Orthorhombic Ca2Ir2Al from first principles

Ca2Ir2Al was derived from Ca2Ir2Ga (Immm) by replacing Ga by Al.

Structure relaxed by r2SCAN in the program VASP. Relaxed separately: PBEsol (VASP) and the machine-learned potential MACE-MPA-0.

Computing times, on virtual CPUs of a shared Intel Xeon server
Method | k-points | One run
r2SCAN (VASP) | 11×11×11 | not given
r2SCAN (GPAW) | 11×11×11 | 5.2 min on 8 CPUs
PBEsol (VASP) | 11×11×11 | not given
SCAN+rVV10 (VASP) | 11×11×11 | not given
r2SCAN+rVV10 (VASP) | 11×11×11 | not given
MACE-MPA-0 | n/a | under 1 s on 1 CPU
One run is the wall time to compute the 5-atom cell from scratch, at fixed geometry with those k-points, plus any analysis of its bands, orbitals and charges, which differs between methods.

The density of states is a broadened average over interpolated bands, and can be 20% or more from the value at the Fermi level itself.

Orthorhombic, Immm (No. 71), with a = 3.962 Å, b = 5.702 Å, c = 9.072 Å
Ca 4i (0, 0, 0.296)
Al 2b (1/2, 0, 0)
Ir 4g (0, 0.272, 0)

Property | Method and value
Formation energy (eV/atom) | r2SCAN gives −0.695, PBEsol gives −0.569, MACE-MPA-0 gives −0.654
Volume per atom (Å³) | r2SCAN gives 20.49, PBEsol gives 20.08, MACE-MPA-0 gives 20.72
Bulk modulus (GPa) | MACE-MPA-0 gives 92
Density of states at E_F (states/eV per atom) | r2SCAN gives 0.39, PBEsol gives 0.44

It has no band gap in r2SCAN, and the states at the Fermi level are mainly Ir d.

At 0 K, MACE-MPA-0 finds no imaginary vibration in a supercell of 40 atoms.